Relaxed structures: TaMoCo4Al2

Biaxial strain was applied to TaMoCo4Al2 in the (001) plane. Positive strain is tensile. The atoms and the rest of the lattice relaxed, so that the only stress is the imposed one.

TaMoCo4Al2 (P4/mmm), -1.5% biaxial strain in the (001) plane, spin-polarized, relaxed in PBEsol (VASP):
{"group": "P4/mmm", "cell": {"a": 4.068, "c": 6.01}, "sites": [["Al", "1b", 0, 0, 0.5], ["Al", "1c", 0.5, 0.5, 0], ["Co", "4i", 0, 0.5, 0.2467], ["Mo", "1a", 0, 0, 0], ["Ta", "1d", 0.5, 0.5, 0.5]]}

TaMoCo4Al2 (P4/mmm), -0.75% biaxial strain in the (001) plane, spin-polarized, relaxed in PBEsol (VASP):
{"group": "P4/mmm", "cell": {"a": 4.099, "c": 5.936}, "sites": [["Al", "1b", 0, 0, 0.5], ["Al", "1c", 0.5, 0.5, 0], ["Co", "4i", 0, 0.5, 0.2468], ["Mo", "1a", 0, 0, 0], ["Ta", "1d", 0.5, 0.5, 0.5]]}

TaMoCo4Al2 (P4/mmm), +0.75% biaxial strain in the (001) plane, spin-polarized, relaxed in PBEsol (VASP):
{"group": "P4/mmm", "cell": {"a": 4.161, "c": 5.82}, "sites": [["Al", "1b", 0, 0, 0.5], ["Al", "1c", 0.5, 0.5, 0], ["Co", "4i", 0, 0.5, 0.2468], ["Mo", "1a", 0, 0, 0], ["Ta", "1d", 0.5, 0.5, 0.5]]}

TaMoCo4Al2 (P4/mmm), +1.5% biaxial strain in the (001) plane, spin-polarized, relaxed in PBEsol (VASP):
{"group": "P4/mmm", "cell": {"a": 4.192, "c": 5.771}, "sites": [["Al", "1b", 0, 0, 0.5], ["Al", "1c", 0.5, 0.5, 0], ["Co", "4i", 0, 0.5, 0.2466], ["Mo", "1a", 0, 0, 0], ["Ta", "1d", 0.5, 0.5, 0.5]]}

TaMoCo4Al2 (P4/mmm), +1.5% biaxial strain in the (001) plane, other dimensions held, spin-polarized, relaxed in PBEsol (VASP):
{"group": "P4/mmm", "cell": {"a": 4.192, "c": 5.874}, "sites": [["Al", "1b", 0, 0, 0.5], ["Al", "1c", 0.5, 0.5, 0], ["Co", "4i", 0, 0.5, 0.2469], ["Mo", "1a", 0, 0, 0], ["Ta", "1d", 0.5, 0.5, 0.5]]}
